Relaxed structures: In2Al3N5

In In2Al3N5, one Al atom in 9 (site 1 of 2) was replaced by Mg, Zn or Ga. All runs used one cell of 30 atoms, in which the atoms and the lattice relaxed.

In2Al3N5 (C2), relaxed in r2SCAN:
{"group": "C2", "cell": {"a": 10.21, "b": 4.627, "c": 7.241, "beta": 134.37}, "sites": [["Al", "2a", 0, 0.7966, 0], ["Al", "4c", 0.107, 0.2999, 0.8095], ["In", "4c", 0.2014, 0.7985, 0.6075], ["N", "2b", 0, 0.1088, 0.5], ["N", "4c", 0.0719, 0.5504, 0.2655], ["N", "4c", 0.1876, 0.0235, 0.0694]]}

In2Al3N5 (C2), relaxed in PBEsol:
{"group": "C2", "cell": {"a": 10.223, "b": 4.625, "c": 7.249, "beta": 134.5}, "sites": [["Al", "2a", 0, 0.7972, 0], ["Al", "4c", 0.1069, 0.2998, 0.8095], ["In", "4c", 0.2014, 0.7986, 0.6074], ["N", "2b", 0, 0.1072, 0.5], ["N", "4c", 0.0725, 0.5504, 0.2663], ["N", "4c", 0.1878, 0.0239, 0.07]]}

In2Al3N5 (C2), relaxed in LC-ωPBE:
{"group": "C2", "cell": {"a": 10.144, "b": 4.588, "c": 7.189, "beta": 134.49}, "sites": [["Al", "2a", 0, 0.796, 0], ["Al", "4c", 0.1065, 0.3, 0.8088], ["In", "4c", 0.2017, 0.7991, 0.6077], ["N", "2b", 0, 0.1035, 0.5], ["N", "4c", 0.0743, 0.5505, 0.2691], ["N", "4c", 0.1886, 0.0256, 0.0722]]}

Mg substituting for Al (site 1 of 2) in In2Al3N5 (C2), 1 in 9, spin-polarized, relaxed in r2SCAN:
30
Lattice="-5.1622 0 5.1729 5.1741 0 5.1849 -5.1681 6.9654 -0.006" pbc="T T T"
N -0.591 2.557 1.379
In -4.12 3.689 2.021
N -2.581 0.505 2.586
N -2.581 5.114 2.586
In -6.211 6.043 3.123
In -1.042 3.689 3.152
N 0.705 0.15 3.694
N -4.572 2.557 3.794
Al -3.105 1.403 4.177
Al -3.046 6.016 4.197
N 3.604 0.097 4.844
N -1.709 2.499 4.798
N -6.724 4.776 4.794
Mg 0.006 1.402 5.179
Al -5.162 3.716 5.173
Al 0.006 6.012 5.179
N -3.592 0.097 5.514
N 1.721 2.499 5.559
N -3.6 4.776 5.551
Al -7.278 6.016 6.149
Al 3.117 1.403 6.181
Al -2.112 3.734 6.161
N -0.624 4.863 6.543
N -0.693 0.15 6.664
In -4.069 1.395 7.185
In -4.113 6.043 7.223
N -2.575 2.841 7.765
In -1.081 1.395 8.346
N -4.527 4.863 8.987
Al -3.038 3.734 9.37

Mg substituting for Al (site 1 of 2) in In2Al3N5 (C2), 1 in 9, spin-polarized, relaxed in PBEsol:
30
Lattice="-5.1701 0 5.1753 5.1692 0 5.1746 -5.1696 6.9634 0.0004" pbc="T T T"
N -0.59 2.554 1.383
In -4.123 3.69 2.028
N -2.585 0.495 2.588
N -2.585 5.102 2.588
In -1.047 3.69 3.147
In -6.212 6.043 3.13
N 0.696 0.159 3.689
N -4.58 2.554 3.792
Al -3.112 1.398 4.177
Al -3.056 6.014 4.192
N 3.598 0.098 4.834
N -1.716 2.504 4.79
N -6.729 4.778 4.796
Mg 0 1.401 5.175
Al -5.17 3.715 5.175
Al 0 6.012 5.175
N -3.599 0.098 5.516
N 1.715 2.504 5.56
N -3.611 4.778 5.554
Al 3.111 1.398 6.173
Al -2.121 3.734 6.16
Al -7.285 6.014 6.159
N -0.63 4.861 6.545
N -0.697 0.159 6.661
In -4.079 1.39 7.186
In -4.128 6.043 7.22
N -2.585 2.833 7.763
In -1.092 1.39 8.34
N -4.541 4.861 8.98
Al -3.05 3.734 9.365

Mg substituting for Al (site 1 of 2) in In2Al3N5 (C2), 1 in 9, spin-polarized, relaxed in LC-ωPBE:
30
Lattice="-5.1051 0 5.0709 5.1559 0 5.1218 -5.1305 6.9668 -0.0254" pbc="T T T"
N -0.575 2.551 1.383
In -4.07 3.726 1.982
N -2.553 0.472 2.535
N -2.553 5.122 2.535
In -6.182 6.027 3.048
In -1.036 3.726 3.089
N 0.67 0.115 3.682
N -4.53 2.551 3.688
Al -3.059 1.417 4.095
Al -2.999 6 4.13
N 3.602 0.11 4.745
N -1.677 2.519 4.689
N -6.657 4.767 4.677
Mg 0.025 1.505 5.096
Al -5.105 3.704 5.071
Al 0.025 6.008 5.096
N -3.552 0.11 5.447
N 1.728 2.519 5.504
N -3.553 4.767 5.465
Al -7.211 6 6.012
Al 3.11 1.417 6.098
Al -2.07 3.724 6.051
N -0.619 0.115 6.511
N -0.597 4.861 6.455
In -4.032 1.41 7.066
In -4.028 6.027 7.093
N -2.527 2.788 7.632
In -1.023 1.41 8.198
N -4.457 4.861 8.808
Al -2.984 3.724 9.213

Mg substituting for Al (site 1 of 2) in In2Al3N5 (C2), 1 in 9, spin-polarized, relaxed in HSE06:
30
Lattice="-5.138 0 5.1248 5.1799 0 5.1667 -5.159 6.9894 -0.021" pbc="T T T"
N -0.583 2.565 1.381
In -4.098 3.722 1.996
N -2.569 0.495 2.562
N -2.569 5.142 2.562
In -1.04 3.722 3.129
In -6.21 6.051 3.081
N 0.695 0.121 3.685
N -4.555 2.565 3.744
Al -3.081 1.422 4.139
Al -3.021 6.025 4.169
N -6.7 4.786 4.737
N 3.614 0.103 4.808
N -1.687 2.512 4.753
Mg 0.021 1.464 5.146
Al -5.138 3.724 5.125
Al 0.021 6.031 5.146
N -3.572 0.103 5.483
N 1.729 2.512 5.538
N -3.576 4.786 5.513
Al -2.089 3.739 6.109
Al -7.255 6.025 6.08
Al 3.123 1.422 6.153
N -0.608 4.877 6.505
N -0.653 0.121 6.606
In -4.052 1.414 7.13
In -4.066 6.051 7.169
N -2.548 2.827 7.708
In -1.044 1.414 8.287
N -4.488 4.877 8.912
Al -3.007 3.739 9.307

Zn substituting for Al (site 1 of 2) in In2Al3N5 (C2), 1 in 9, spin-polarized, relaxed in r2SCAN:
30
Lattice="-5.1589 0 5.1536 5.1491 0 5.1439 -5.154 6.9812 0.0048" pbc="T T T"
N -0.606 2.557 1.373
In -4.115 3.7 2.015
N -2.579 0.509 2.577
N -2.579 5.124 2.577
In -1.044 3.7 3.139
In -6.203 6.062 3.135
N 0.69 0.167 3.723
N -4.553 2.557 3.781
Al -3.094 1.398 4.171
Al -3.042 6.021 4.176
N 3.586 0.099 4.794
N -1.685 2.493 4.798
N -6.72 4.778 4.784
Zn -0.005 1.417 5.149
Al -0.005 6.028 5.149
Al -5.159 3.715 5.154
N -3.596 0.099 5.503
N 1.675 2.493 5.499
N -3.598 4.778 5.523
Al 3.085 1.398 6.127
Al -2.112 3.746 6.14
Al -7.276 6.021 6.131
N -0.636 4.885 6.516
N -0.699 0.167 6.574
In -4.084 1.401 7.168
In -4.115 6.062 7.172
N -2.584 2.841 7.726
In -1.085 1.401 8.283
N -4.532 4.885 8.936
Al -3.057 3.746 9.312

Zn substituting for Al (site 1 of 2) in In2Al3N5 (C2), 1 in 9, spin-polarized, relaxed in PBEsol:
30
Lattice="-5.1631 0 5.1587 5.1465 0 5.1422 -5.1548 6.9682 0.0083" pbc="T T T"
N -0.607 2.553 1.377
In -4.117 3.691 2.019
N -2.582 0.499 2.579
N -2.582 5.11 2.579
In -1.046 3.691 3.14
In -6.201 6.053 3.14
N 0.682 0.177 3.721
N -4.556 2.553 3.782
Al -3.097 1.392 4.173
Al -3.049 6.014 4.179
N 3.583 0.101 4.793
N -1.681 2.487 4.796
N -6.723 4.771 4.787
Zn -0.008 1.41 5.15
Al -5.163 3.71 5.159
Al -0.008 6.019 5.15
N -3.599 0.101 5.508
N 1.664 2.487 5.505
N -3.603 4.771 5.53
Al 3.08 1.392 6.128
Al -2.114 3.738 6.144
Al -7.277 6.014 6.138
N -0.637 4.876 6.523
N -0.699 0.177 6.58
In -4.09 1.395 7.172
In -4.125 6.053 7.177
N -2.59 2.829 7.73
In -1.09 1.395 8.287
N -4.543 4.876 8.937
Al -3.066 3.738 9.316

Zn substituting for Al (site 1 of 2) in In2Al3N5 (C2), 1 in 9, spin-polarized, relaxed in LC-ωPBE:
30
Lattice="-5.0911 0 5.0705 5.1311 0 5.1107 -5.1111 6.9489 -0.0201" pbc="T T T"
N -0.588 2.544 1.379
In -4.06 3.708 1.976
N -2.546 0.474 2.535
N -2.546 5.109 2.535
In -1.031 3.708 3.095
In -6.157 6.018 3.065
N 0.66 0.144 3.707
N -4.503 2.544 3.692
Al -3.043 1.404 4.102
Al -2.993 5.991 4.127
N 3.585 0.115 4.73
N -1.641 2.491 4.705
N -6.643 4.75 4.684
Zn 0.02 1.468 5.091
Al -5.091 3.69 5.07
Al 0.02 5.999 5.091
N -3.545 0.115 5.451
N 1.681 2.491 5.476
N -3.539 4.75 5.457
Al -7.189 5.991 6.014
Al 3.083 1.404 6.079
Al -2.056 3.714 6.054
N -0.62 0.144 6.474
N -0.597 4.859 6.455
In -4.032 1.405 7.076
In -4.025 6.018 7.075
N -2.526 2.784 7.626
In -1.019 1.405 8.175
N -4.454 4.859 8.796
Al -2.995 3.714 9.197

Zn substituting for Al (site 1 of 2) in In2Al3N5 (C2), 1 in 9, spin-polarized, relaxed in HSE06:
30
Lattice="-5.1434 0 5.1252 5.1558 0 5.1377 -5.1496 6.98 -0.0063" pbc="T T T"
N -0.597 2.557 1.378
In -4.102 3.711 1.999
N -2.572 0.495 2.563
N -2.572 5.128 2.563
In -1.042 3.711 3.126
In -6.202 6.052 3.106
N 0.683 0.147 3.706
N -4.546 2.557 3.747
Al -3.083 1.406 4.145
Al -3.026 6.018 4.161
N -6.704 4.776 4.748
N 3.595 0.104 4.778
N -1.677 2.497 4.764
Zn 0.006 1.448 5.131
Al -5.143 3.713 5.125
Al 0.006 6.025 5.131
N -3.583 0.104 5.485
N 1.689 2.497 5.498
N -3.583 4.776 5.502
Al 3.095 1.406 6.118
Al -2.095 3.739 6.109
Al -7.261 6.018 6.089
N -0.622 4.881 6.496
N -0.671 0.147 6.557
In -4.07 1.409 7.133
In -4.085 6.052 7.145
N -2.566 2.825 7.694
In -1.061 1.409 8.255
N -4.509 4.881 8.892
Al -3.036 3.739 9.279

Ga substituting for Al (site 1 of 2) in In2Al3N5 (C2), 1 in 9, relaxed in r2SCAN:
30
Lattice="-5.1007 0 5.1649 5.138 0 5.2022 -5.1193 6.9532 -0.0186" pbc="T T T"
N -0.609 2.551 1.374
In -4.066 3.704 2.027
N -2.55 0.503 2.582
N -2.55 5.135 2.582
In -1.034 3.704 3.138
In -6.155 6.018 3.12
N 0.656 0.209 3.77
N -4.491 2.551 3.79
Al -3.047 1.388 4.178
Al -3.025 6.018 4.185
N 3.573 0.104 4.845
N -1.593 2.454 4.806
N -6.662 4.75 4.795
Ga 0.019 1.382 5.184
Al -5.101 3.696 5.165
Al 0.019 6.005 5.184
N -3.535 0.104 5.522
N -3.539 4.75 5.534
N 1.63 2.454 5.561
Al -7.177 6.018 6.144
Al 3.084 1.388 6.189
Al -2.056 3.717 6.167
N -0.618 0.209 6.597
N -0.6 4.863 6.555
In -4.035 1.387 7.19
In -4.046 6.018 7.21
N -2.532 2.825 7.766
In -1.028 1.387 8.342
N -4.463 4.863 8.977
Al -3.008 3.717 9.365

Ga substituting for Al (site 1 of 2) in In2Al3N5 (C2), 1 in 9, relaxed in PBEsol:
30
Lattice="-5.1081 0 5.1639 5.1386 0 5.1944 -5.1234 6.9496 -0.0152" pbc="T T T"
N -0.61 2.55 1.378
In -4.07 3.703 2.028
N -2.554 0.494 2.582
N -2.554 5.127 2.582
In -1.038 3.703 3.136
In -6.162 6.014 3.121
N 0.65 0.211 3.764
N -4.499 2.55 3.786
Al -3.051 1.387 4.176
Al -3.031 6.016 4.184
N 3.573 0.107 4.836
N -1.593 2.453 4.8
N -6.67 4.749 4.793
Ga 0.015 1.383 5.179
Al -5.108 3.696 5.164
Al 0.015 6.005 5.179
N -3.542 0.107 5.523
N -3.546 4.749 5.535
N 1.624 2.453 5.558
Al -7.186 6.016 6.144
Al 3.082 1.387 6.182
Al -2.06 3.714 6.163
N -0.619 0.211 6.594
N -0.602 4.861 6.554
In -4.045 1.386 7.187
In -4.054 6.014 7.207
N -2.539 2.816 7.761
In -1.033 1.386 8.335
N -4.475 4.861 8.969
Al -3.017 3.714 9.359

Ga substituting for Al (site 1 of 2) in In2Al3N5 (C2), 1 in 9, relaxed in LC-ωPBE:
30
Lattice="-5.0667 0 5.1196 5.0996 0 5.1524 -5.0832 6.8916 -0.0164" pbc="T T T"
N -0.6 2.529 1.38
In -4.039 3.674 2.008
N -2.533 0.474 2.56
N -2.533 5.067 2.56
In -1.028 3.674 3.112
In -6.111 5.967 3.095
N 0.638 0.212 3.723
N -4.467 2.529 3.739
Al -3.026 1.377 4.138
Al -3.009 5.967 4.144
N -6.614 4.717 4.741
N 3.548 0.114 4.784
N -1.571 2.437 4.75
Ga 0.016 1.367 5.136
Al -5.067 3.66 5.12
Al 0.016 5.95 5.136
N -3.516 0.114 5.488
N 1.604 2.437 5.522
N -3.519 4.717 5.499
Al 3.059 1.377 6.134
Al -2.041 3.682 6.113
Al -7.125 5.967 6.095
N -0.606 0.212 6.549
N -0.591 4.821 6.513
In -4.013 1.376 7.126
In -4.022 5.967 7.145
N -2.517 2.775 7.696
In -1.02 1.376 8.266
N -4.443 4.821 8.878
Al -2.993 3.682 9.278

Ga substituting for Al (site 1 of 2) in In2Al3N5 (C2), 1 in 9, relaxed in HSE06:
30
Lattice="-5.0981 0 5.1546 5.1315 0 5.188 -5.1148 6.9389 -0.0167" pbc="T T T"
N -0.607 2.546 1.378
In -4.064 3.698 2.023
N -2.549 0.493 2.577
N -2.549 5.116 2.577
In -1.035 3.698 3.132
In -6.15 6.006 3.115
N 0.65 0.209 3.754
N -4.491 2.546 3.776
Al -3.046 1.386 4.168
Al -3.025 6.006 4.175
N 3.568 0.107 4.828
N -1.591 2.451 4.79
N -6.656 4.743 4.782
Ga 0.017 1.377 5.171
Al -5.098 3.687 5.155
Al 0.017 5.991 5.171
N -3.535 0.107 5.514
N -3.54 4.743 5.527
N 1.624 2.451 5.552
Al -7.171 6.006 6.134
Al 3.079 1.386 6.175
Al -2.056 3.709 6.154
N -0.6 4.853 6.545
N -0.617 0.209 6.589
In -4.035 1.385 7.173
In -4.046 6.006 7.194
N -2.532 2.811 7.749
In -1.03 1.385 8.325
N -4.465 4.853 8.952
Al -3.009 3.709 9.344
